Zr2SSe3 (C2/m)

Zr2SSe3 was derived from Hf2SSe3 (C2/m; itself made from HfSe2 by substitution) by replacing Hf by Zr.

The geometry is from rVV10 (420 eV cutoff) under symmetry constraints. Single-point runs followed with the hybrid HSE06+D3(BJ).

Computing times, on virtual CPUs of a shared AMD EPYC server
Method | k-points | One run
rVV10 | 8×8×8 | 2.1 min on 2 CPUs
HSE06+D3(BJ) | 4×4×4 | 3.5 min on 4 CPUs
One run is the wall time to compute the 12-atom cell from scratch, at fixed geometry with those k-points, plus any analysis of its bands, orbitals and charges, which differs between methods.

The formation energy's elemental references include the S8 molecule. The geometry comes from the rVV10 functional, which tends to make lattice constants too large, by up to about 3%.

Band gap (eV): rVV10 gives 0.33, HSE06+D3(BJ) gives 0.99
Formation energy (eV/atom): rVV10 gives −1.410
Volume per atom (Å³): rVV10 gives 25.43
Highest TO phonon at Γ (cm⁻¹): rVV10 gives 289

In rVV10 the gap is nearly direct; the valence edge is mainly Se p; the conduction edge is mainly Zr d.

At 0 K, rVV10 finds no imaginary vibration at the zone centre.

{"space_group": "C2/m (No. 12)", "abc_angstrom": [13.867, 3.792, 13.125], "angles": [90, 117.86, 90], "sites": [["S", "4i", 0.3838, 0, 0.1081], ["Se", "4i", 0.1312, 0, 0.6493], ["Se", "4i", 0.1325, 0, 0.1469], ["Se", "4i", 0.3701, 0, 0.6033], ["Zr", "4i", 0.0029, 0, 0.7541], ["Zr", "2b", 0, 0.5, 0], ["Zr", "2d", 0, 0.5, 0.5]]}